Triclinic C12H10As2Te2 from first principles

This crystal was modelled from C12H10N2Se2 (P1) by replacing Se by Te, then replacing N by As.

The geometry is from HSE06+D3 (VASP, 520 eV cutoff). Values from r2SCAN+D3(BJ) (our DFT code) follow a separate relaxation.

Computing times, on virtual CPUs of a shared AMD EPYC server
Method | k-points | One run
HSE06+D3 (VASP) | 4×3×3 | not given
r2SCAN+D3(BJ) (our DFT code) | 4×3×3 | 1.9 min on 1 CPU
TASK (VASP) | 4×3×3 | not given
r2SCAN+D3(BJ)-ATM+SOC (our DFT code) | 4×3×3 | 2.7 min on 2 CPUs
MN15 (VASP) | 2×2×2 | not given
One run is the wall time to compute the 26-atom cell from scratch, at fixed geometry with those k-points, plus any analysis of its bands, orbitals and charges, which differs between methods. Semilocal runs correct the energies, forces and stresses of HSE06+D3 (VASP) for a coarse k-mesh, and a single run's time leaves them out.

An atom moved by 1.0 Å as the cell relaxed, so its bonds may not be those that it was built with. The cell's proportions changed by 75% as it relaxed. Spin-orbit coupling is left out of the properties listed below, though the crystal holds Te. The formation energy's elemental references include diamond-cubic C. HSE06+D3 (VASP): In tests on layered crystals, this functional mostly had a layer's own lattice within 1%, but put the layers 2 to 3% too far apart. The HSE06+D3 k-mesh is coarse, which can put its gap about 0.05 eV off.

The crystal is triclinic (P1). Its primitive cell in extended XYZ format, in Å:
26
Lattice="4.6902 0.0542 -0.4556 -1.2966 9.1517 -0.4774 -1.0589 -4.2596 9.0656" pbc="T T T"
H 3.406 -2.294 6.517
H 2.741 -0.74 6.064
H -0.138 5.779 5.55
H 0.571 6.553 4.131
H 0.561 -1.798 5.485
H 1.696 2.165 3.434
H 0.647 3.487 2.964
H -1.115 3.734 4.276
H 2.16 4.204 4.789
H 2.529 5.119 3.322
C 3.357 1.808 -0.192
C 2.916 1.943 1.127
C 2.137 3.008 1.539
C 1.78 3.958 0.555
C 1.181 -0.436 8.268
C 1.995 -1.527 7.892
C 2.479 -1.711 6.489
C 1.456 -2.412 5.602
C 1.687 3.152 2.959
C 2.539 4.123 3.768
C 0.806 0.525 7.316
C 0.955 5.041 0.897
As 0.337 1.698 6.239
As -0.018 6.323 1.297
Te 3.104 9.146 -0.856
Te 3.562 0.265 2.218

Band gap (eV): HSE06+D3 gives 1.67, r2SCAN+D3(BJ) gives 0.98
Formation energy (eV/atom): r2SCAN+D3(BJ) gives 0.193
Volume per atom (Å³): HSE06+D3 gives 14.36, r2SCAN+D3(BJ) gives 13.61
Harmonic-mean electron mass (m_e): HSE06+D3 gives 1.894, r2SCAN+D3(BJ) gives 2.157

In HSE06+D3 the gap is indirect. MN15 typically makes a semiconductor's gap 1.1 eV too wide. The hybrid MN15 in the program VASP disagrees on the band gap, giving 3.01 eV. Local-orbital LDA in the program CP2K disagrees on the harmonic-mean electron mass, giving 2.829 m_e. The machine-learned potential MACE-MPA-0+D3(BJ) has no result, as it relaxes the crystal to another structure.

In r2SCAN+D3(BJ) it is unstable against its elements.